Relaxed structures: Na3AgCl3Br

In Na3AgCl3Br, every Cl atom was replaced by F or I. Each began in the structure of Na3AgCl3Br, and the atoms and the lattice relaxed within its symmetry.

Na3AgCl3Br (Pm-3m), relaxed in r2SCAN+D3(BJ) (GPAW):
{"group": "Pm-3m", "cell": {"a": 5.622}, "sites": [["Ag", "1a", 0, 0, 0], ["Br", "1b", 0.5, 0.5, 0.5], ["Cl", "3d", 0, 0, 0.5], ["Na", "3c", 0, 0.5, 0.5]]}

Na3AgCl3Br (Pm-3m), relaxed in OFR2 (VASP):
{"group": "Pm-3m", "cell": {"a": 5.583}, "sites": [["Ag", "1a", 0, 0, 0], ["Br", "1b", 0.5, 0.5, 0.5], ["Cl", "3d", 0, 0, 0.5], ["Na", "3c", 0, 0.5, 0.5]]}

Na3AgCl3Br (Pm-3m), relaxed in r2SCAN0 (our DFT code):
{"group": "Pm-3m", "cell": {"a": 5.662}, "sites": [["Ag", "1a", 0, 0, 0], ["Br", "1b", 0.5, 0.5, 0.5], ["Cl", "3d", 0, 0, 0.5], ["Na", "3c", 0, 0.5, 0.5]]}

Na3AgCl3Br (Pm-3m), relaxed in HSE06 (our DFT code):
{"group": "Pm-3m", "cell": {"a": 5.718}, "sites": [["Ag", "1a", 0, 0, 0], ["Br", "1b", 0.5, 0.5, 0.5], ["Cl", "3d", 0, 0, 0.5], ["Na", "3c", 0, 0.5, 0.5]]}

Na3AgCl3Br (Pm-3m), relaxed in vdW-DF-cx (SIESTA):
{"group": "Pm-3m", "cell": {"a": 5.7}, "sites": [["Ag", "1a", 0, 0, 0], ["Br", "1b", 0.5, 0.5, 0.5], ["Cl", "3d", 0, 0, 0.5], ["Na", "3c", 0, 0.5, 0.5]]}

Na3AgF3Br (Pm-3m), unstable to distortion according to a learned potential, relaxed in PBEsol (our DFT code):
{"group": "Pm-3m", "cell": {"a": 5.14}, "sites": [["Ag", "1a", 0, 0, 0], ["Br", "1b", 0.5, 0.5, 0.5], ["F", "3d", 0, 0, 0.5], ["Na", "3c", 0, 0.5, 0.5]]}

Na3AgF3Br (Pm-3m), unstable to distortion according to a learned potential, relaxed in r2SCAN0 (our DFT code):
{"group": "Pm-3m", "cell": {"a": 5.128}, "sites": [["Ag", "1a", 0, 0, 0], ["Br", "1b", 0.5, 0.5, 0.5], ["F", "3d", 0, 0, 0.5], ["Na", "3c", 0, 0.5, 0.5]]}

Na3AgF3Br (Pm-3m), unstable to distortion according to a learned potential, relaxed in HSE06 (our DFT code):
{"group": "Pm-3m", "cell": {"a": 5.199}, "sites": [["Ag", "1a", 0, 0, 0], ["Br", "1b", 0.5, 0.5, 0.5], ["F", "3d", 0, 0, 0.5], ["Na", "3c", 0, 0.5, 0.5]]}

Na3AgI3Br (Pm-3m), relaxed in PBEsol (our DFT code):
{"group": "Pm-3m", "cell": {"a": 6.167}, "sites": [["Ag", "1a", 0, 0, 0], ["Br", "1b", 0.5, 0.5, 0.5], ["I", "3d", 0, 0, 0.5], ["Na", "3c", 0, 0.5, 0.5]]}

Na3AgI3Br (Pm-3m), relaxed in r2SCAN+D3(BJ) (GPAW):
{"group": "Pm-3m", "cell": {"a": 6.198}, "sites": [["Ag", "1a", 0, 0, 0], ["Br", "1b", 0.5, 0.5, 0.5], ["I", "3d", 0, 0, 0.5], ["Na", "3c", 0, 0.5, 0.5]]}

Na3AgI3Br (Pm-3m), relaxed in OFR2 (VASP):
{"group": "Pm-3m", "cell": {"a": 6.156}, "sites": [["Ag", "1a", 0, 0, 0], ["Br", "1b", 0.5, 0.5, 0.5], ["I", "3d", 0, 0, 0.5], ["Na", "3c", 0, 0.5, 0.5]]}

Na3AgI3Br (Pm-3m), relaxed in r2SCAN0 (our DFT code):
{"group": "Pm-3m", "cell": {"a": 6.244}, "sites": [["Ag", "1a", 0, 0, 0], ["Br", "1b", 0.5, 0.5, 0.5], ["I", "3d", 0, 0, 0.5], ["Na", "3c", 0, 0.5, 0.5]]}

Na3AgI3Br (Pm-3m), relaxed in HSE06 (our DFT code):
{"group": "Pm-3m", "cell": {"a": 6.283}, "sites": [["Ag", "1a", 0, 0, 0], ["Br", "1b", 0.5, 0.5, 0.5], ["I", "3d", 0, 0, 0.5], ["Na", "3c", 0, 0.5, 0.5]]}

Na3AgI3Br (Pm-3m), relaxed in vdW-DF-cx (SIESTA):
{"group": "Pm-3m", "cell": {"a": 6.248}, "sites": [["Ag", "1a", 0, 0, 0], ["Br", "1b", 0.5, 0.5, 0.5], ["I", "3d", 0, 0, 0.5], ["Na", "3c", 0, 0.5, 0.5]]}
